Relaxed structures: Ti2W

Films of Ti2W with (110) faces were cut to different thicknesses. Each has the bulk's composition, and bare surfaces. The in-plane lattice was held at the bulk's, and all atoms relaxed.

Ti2W (I4/mmm), relaxed in r2SCAN+SOC:
{"group": "I4/mmm", "cell": {"a": 3.224, "c": 9.545}, "sites": [["Ti", "4e", 0, 0, 0.3467], ["W", "2a", 0, 0, 0]]}

The (110) surface of Ti2W (I4/mmm), 6.8 Å film, relaxed in r2SCAN:
9
Lattice="5.2858 -0.0054 0 -1.9663 4.1188 0 0 0 17.5141" pbc="T T F"
Ti 1.303 0.622 6.539
Ti 2.017 3.492 6.539
W -0.983 2.059 6.622
W 0 0 8.757
Ti 2.963 1.415 8.757
Ti 0.356 2.699 8.757
W -0.983 2.059 10.892
Ti 1.303 0.622 10.975
Ti 2.017 3.492 10.975

The (110) surface of Ti2W (I4/mmm), 6.8 Å film, relaxed in PBEsol:
9
Lattice="5.2386 -0.0001 0 -1.9447 4.0736 0 0 0 17.5141" pbc="T T F"
Ti 1.302 0.621 6.553
W -0.972 2.037 6.642
Ti 1.992 3.452 6.553
W 0 0 8.757
Ti 2.918 1.393 8.757
Ti 0.376 2.681 8.757
W -0.972 2.037 10.872
Ti 1.302 0.621 10.961
Ti 1.992 3.452 10.961

The (110) surface of Ti2W (I4/mmm), 6.8 Å film, relaxed in r2SCAN+SOC:
9
Lattice="5.2889 -0.0008 0 -1.9639 4.1137 0 0 0 17.5141" pbc="T T F"
Ti 1.307 0.624 6.54
Ti 2.018 3.489 6.54
W -0.982 2.057 6.623
W 0 0 8.757
Ti 2.962 1.414 8.757
Ti 0.363 2.699 8.757
W -0.982 2.057 10.892
Ti 1.307 0.624 10.974
Ti 2.018 3.489 10.974

The (110) surface of Ti2W (I4/mmm), 9.0 Å film, relaxed in r2SCAN:
12
Lattice="5.2858 -0.0054 0 -1.9663 4.1188 0 0 0 19.7711" pbc="T T F"
Ti 1.305 0.623 6.574
W -0.983 2.059 6.593
Ti 2.014 3.49 6.574
Ti 2.963 1.414 8.668
Ti 0.357 2.699 8.668
W 0 0 8.797
W -0.983 2.059 10.974
Ti 1.34 0.64 11.103
Ti 1.979 3.474 11.103
W 0 0 13.179
Ti 2.997 1.431 13.197
Ti 0.322 2.682 13.197

The (110) surface of Ti2W (I4/mmm), 9.0 Å film, relaxed in PBEsol:
12
Lattice="5.2386 -0.0001 0 -1.9447 4.0736 0 0 0 19.7711" pbc="T T F"
Ti 1.302 0.622 6.587
W -0.972 2.037 6.632
Ti 1.992 3.452 6.587
Ti 2.926 1.397 8.697
Ti 0.368 2.677 8.697
W 0 0 8.794
W -0.972 2.037 10.977
Ti 1.341 0.64 11.074
Ti 1.953 3.434 11.074
W 0 0 13.139
Ti 2.964 1.415 13.185
Ti 0.33 2.659 13.185

The (110) surface of Ti2W (I4/mmm), 9.0 Å film, relaxed in r2SCAN+SOC:
12
Lattice="5.2889 -0.0008 0 -1.9639 4.1137 0 0 0 19.7711" pbc="T T F"
Ti 1.31 0.625 6.568
W -0.982 2.057 6.599
Ti 2.015 3.488 6.568
Ti 2.965 1.415 8.676
Ti 0.36 2.698 8.676
W 0 0 8.79
W -0.982 2.057 10.981
Ti 1.342 0.641 11.095
Ti 1.983 3.472 11.095
W 0 0 13.172
Ti 2.997 1.431 13.203
Ti 0.328 2.682 13.203

The (110) surface of Ti2W (I4/mmm), 11.3 Å film, relaxed in r2SCAN:
15
Lattice="5.2858 -0.0054 0 -1.9663 4.1188 0 0 0 22.0282" pbc="T T F"
Ti 1.304 0.623 6.55
W -0.983 2.059 6.583
Ti 2.015 3.491 6.55
Ti 2.97 1.418 8.687
Ti 0.35 2.696 8.687
W 0 0 8.772
Ti 1.314 0.627 11.014
W -0.983 2.059 11.014
Ti 2.005 3.486 11.014
W 0 0 13.256
Ti 2.97 1.418 13.341
Ti 0.35 2.696 13.341
W -0.983 2.059 15.445
Ti 1.304 0.623 15.478
Ti 2.015 3.491 15.478

The (110) surface of Ti2W (I4/mmm), 11.3 Å film, relaxed in PBEsol:
15
Lattice="5.2386 -0.0001 0 -1.9447 4.0736 0 0 0 22.0282" pbc="T T F"
Ti 1.301 0.621 6.577
W -0.972 2.037 6.638
Ti 1.993 3.452 6.577
Ti 2.926 1.397 8.726
Ti 0.368 2.677 8.726
W 0 0 8.787
Ti 1.314 0.627 11.014
W -0.972 2.037 11.014
Ti 1.98 3.446 11.014
W 0 0 13.242
Ti 2.926 1.397 13.302
Ti 0.368 2.677 13.302
W -0.972 2.037 15.39
Ti 1.301 0.621 15.451
Ti 1.993 3.452 15.451

The (110) surface of Ti2W (I4/mmm), 11.3 Å film, relaxed in r2SCAN+SOC:
15
Lattice="5.2889 -0.0008 0 -1.9639 4.1137 0 0 0 22.0282" pbc="T T F"
Ti 1.309 0.625 6.547
Ti 2.016 3.488 6.547
W -0.982 2.057 6.591
Ti 2.97 1.418 8.693
Ti 0.355 2.695 8.693
W 0 0 8.768
Ti 1.317 0.629 11.014
W -0.982 2.057 11.014
Ti 2.008 3.484 11.014
W 0 0 13.26
Ti 2.97 1.418 13.335
Ti 0.355 2.695 13.335
W -0.982 2.057 15.437
Ti 1.309 0.625 15.481
Ti 2.016 3.488 15.481

The (110) surface of Ti2W (I4/mmm), 13.5 Å film, relaxed in r2SCAN:
18
Lattice="5.2858 -0.0054 0 -1.9663 4.1188 0 0 0 24.2852" pbc="T T F"
Ti 1.307 0.624 6.547
Ti 2.012 3.489 6.547
W -0.983 2.059 6.575
Ti 2.969 1.417 8.666
Ti 0.351 2.696 8.666
W 0 0 8.764
W -0.983 2.059 10.996
Ti 1.321 0.63 11.053
Ti 1.999 3.483 11.053
Ti 2.982 1.424 13.233
Ti 0.338 2.69 13.233
W 0 0 13.289
W -0.983 2.059 15.521
Ti 1.334 0.637 15.62
Ti 1.985 3.477 15.62
W 0 0 17.71
Ti 2.995 1.43 17.738
Ti 0.324 2.684 17.738

The (110) surface of Ti2W (I4/mmm), 13.5 Å film, relaxed in PBEsol:
18
Lattice="5.2386 -0.0001 0 -1.9447 4.0736 0 0 0 24.2852" pbc="T T F"
Ti 1.303 0.622 6.586
W -0.972 2.037 6.639
Ti 1.991 3.451 6.586
Ti 2.926 1.397 8.716
Ti 0.368 2.676 8.716
W 0 0 8.792
Ti 1.321 0.631 11.048
W -0.972 2.037 11.013
Ti 1.973 3.443 11.048
Ti 2.945 1.406 13.237
Ti 0.349 2.668 13.237
W 0 0 13.272
W -0.972 2.037 15.493
Ti 1.34 0.64 15.57
Ti 1.954 3.434 15.57
W 0 0 17.646
Ti 2.963 1.415 17.699
Ti 0.331 2.659 17.699

The (110) surface of Ti2W (I4/mmm), 13.5 Å film, relaxed in r2SCAN+SOC:
18
Lattice="5.2889 -0.0008 0 -1.9639 4.1137 0 0 0 24.2852" pbc="T T F"
Ti 1.311 0.626 6.542
Ti 2.014 3.487 6.542
W -0.982 2.057 6.583
Ti 2.969 1.417 8.673
Ti 0.356 2.696 8.673
W 0 0 8.76
Ti 1.324 0.632 11.048
W -0.982 2.057 10.998
Ti 2.001 3.481 11.048
Ti 2.983 1.424 13.237
Ti 0.342 2.689 13.237
W 0 0 13.287
W -0.982 2.057 15.525
Ti 1.338 0.639 15.612
Ti 1.987 3.474 15.612
W 0 0 17.702
Ti 2.996 1.43 17.743
Ti 0.329 2.683 17.743
